Relaxed structures: RbTl3I4

One point defect at a time was put into RbTl3I4: Tl-on-Rb antisite; O interstitial; H interstitial. The perfect cell has 32 atoms. Its lattice was held, and the atoms relaxed.

RbTl3I4 (Cmmm), relaxed in PBEsol:
{"group": "Cmmm", "cell": {"a": 9.891, "b": 13.969, "c": 4.936}, "sites": [["I", "4h", 0.241, 0.5, 0.5], ["I", "4i", 0, 0.2542, 0], ["Rb", "2a", 0, 0, 0], ["Tl", "2b", 0, 0.5, 0], ["Tl", "4f", 0.25, 0.25, 0.5]]}

A neutral Tl-on-Rb antisite in RbTl3I4 (Cmmm), 32-atom cell, relaxed in PBEsol:
{"group": "Immm", "cell": {"a": 9.891, "b": 13.969, "c": 19.743}, "sites": [["I", "4g", 0, 0.2493, 0], ["I", "4h", 0, 0.2541, 0.5], ["I", "8l", 0, 0.2548, 0.2505], ["I", "8m", 0.2383, 0.5, 0.1261], ["I", "8m", 0.2482, 0.5, 0.3786], ["Rb", "2c", 0, 0, 0.5], ["Rb", "4i", 0, 0, 0.2496], ["Tl", "2a", 0, 0, 0], ["Tl", "2b", 0, 0.5, 0.5], ["Tl", "2d", 0, 0.5, 0], ["Tl", "4j", 0, 0.5, 0.2545], ["Tl", "16o", 0.2486, 0.2497, 0.1247]]}

A neutral O interstitial in RbTl3I4 (Cmmm), 32-atom cell, relaxed in PBEsol:
33
Lattice="9.8906 0 0 -4.9453 -6.9844 -9.8713 4.9453 6.9844 -9.8713" pbc="T T T"
Rb 0.15 0.007 -19.607
I 7.345 0.261 -17.251
I 2.676 -0.125 -17.179
I 4.834 3.306 -14.879
I 9.852 3.395 -14.869
Rb -0.008 -0.189 -14.781
Tl 5.03 -0.084 -14.722
Tl -2.521 -3.594 -12.442
Tl 2.472 -3.585 -12.403
Tl 2.459 3.397 -12.395
Tl 7.343 3.405 -12.421
I 2.563 -0.076 -12.338
I 7.404 -0.069 -12.19
I -0.078 -3.624 -9.997
I 4.897 -3.435 -10.037
I 9.793 3.487 -10.019
Tl 4.978 -0.007 -9.882
I 4.889 3.424 -9.928
Tl 9.946 6.96 -9.871
Rb 0.178 -0.081 -9.646
Tl 12.135 3.932 -7.601
Tl -2.518 -3.589 -7.466
Tl 2.339 -3.131 -7.483
Tl 7.385 3.368 -7.502
O 1.673 -0.738 -7.444
I 7.273 -0.122 -7.394
I 2.962 0.66 -6.947
I 4.774 3.155 -5.261
Rb 0.113 -0.154 -5.1
I 9.83 3.456 -5.035
Tl 5.228 -0.259 -4.621
I 2.587 -0.077 -2.465
I 7.59 -0.059 -2.325

A neutral H interstitial in RbTl3I4 (Cmmm), 32-atom cell, spin-polarized, relaxed in PBEsol:
{"group": "Imm2", "cell": {"a": 9.891, "b": 19.743, "c": 13.969}, "sites": [["H", "2b", 0, 0.5, 0.7695], ["I", "4c", 0.2386, 0.5, 0.5076], ["I", "4c", 0.2409, 0, 0.5051], ["I", "4d", 0, 0.123, 0.2591], ["I", "4d", 0, 0.1258, 0.7504], ["I", "4d", 0, 0.3632, 0.7465], ["I", "4d", 0, 0.3788, 0.2556], ["I", "8e", 0.2419, 0.2499, 0.5011], ["Rb", "4d", 0, 0.1243, 0.0052], ["Rb", "4d", 0, 0.3754, 0.0008], ["Tl", "4c", 0.2375, 0.5, 0.7558], ["Tl", "4c", 0.2465, 0, 0.7547], ["Tl", "4d", 0, 0.1252, 0.5038], ["Tl", "4d", 0, 0.3741, 0.5007], ["Tl", "8e", 0.2439, 0.2523, 0.2523]]}
